Tetragonal TiCu2Ag from first principles

This crystal was built from TiCu2Al (Pmm2; itself made from Al by substitution) by replacing Al by Ag.

How was it computed?
Structure relaxed by r2SCAN in our DFT code. Relaxed separately: PBEsol (our DFT code).

Computing times, on virtual CPUs of a shared Intel Xeon server
Method | k-points | One run
r2SCAN (our DFT code) | 13×13×6 | 2.1 min on 1 CPU
PBEsol (our DFT code) | 13×13×6 | 2.1 min on 1 CPU
MS2 (VASP) | 13×13×6 | not given
TM (VASP) | 13×13×6 | not given
HSE06 (our DFT code) | 11×11×5 | 2.2 min on 4 CPUs
One run is the wall time to compute the 4-atom cell from scratch, at fixed geometry with those k-points, plus any analysis of its bands, orbitals and charges, which differs between methods.

The plasma energy is the unscreened one, from the bands' slopes on the Fermi surface, which was sampled on a fine grid of its own, and not on the k-mesh. It is not the plasmon's energy, which is shifted by transitions between bands. Among metals that have been measured, Drude fits to optical data mostly come within 10% of such values for simple and noble metals. They are up to about 40% lower for transition metals and their compounds, and lower still for strongly correlated ones. The mean over directions is a root mean square. The product ρλ of resistivity and mean free path follows from the Fermi surface alone, which was sampled on a fine grid of its own, and not on the k-mesh. It assumes one mean free path λ for all electrons, and gives neither ρ nor λ by itself. The smaller it is, the less resistivity a thin film's or wire's surfaces add. As a guide to real films it is rough: among metals that have been measured, fits to resistivity against thickness match it for some, and are larger for most, at times tenfold. The mean over directions is a harmonic one, and can be far from the value in any one direction: here the values in the basal plane and along c differ by a factor of up to 1.9.

What does the calculation predict?
Property | Method and value
Formation energy (eV/atom) | r2SCAN gives 0.051, PBEsol gives 0.020
Volume per atom (Å³) | r2SCAN gives 14.19, PBEsol gives 13.85
Drude plasma energy (mean over directions), in eV | r2SCAN gives 5.07, PBEsol gives 5.19
Resistivity times mean free path, ρλ (mean over directions), in 10⁻¹⁶ Ω m² | r2SCAN gives 8.8, PBEsol gives 8.3

It has no band gap in r2SCAN. It has none in HSE06 either.

What is known of its stability?
At 0 K, PBEsol finds an imaginary vibration in a supercell of 200 atoms, which may only come from too few k-points. In r2SCAN it is unstable against its elements.

Where are the atoms?
The crystal is tetragonal, P4mm (No. 99), with a = 2.810 Å, c = 7.187 Å. Its sites are Ag 1b (1/2, 1/2, 0.771); Ti 1a (0, 0, 0.474); Cu 1a (0, 0, 0.025), 1b (1/2, 1/2, 0.229).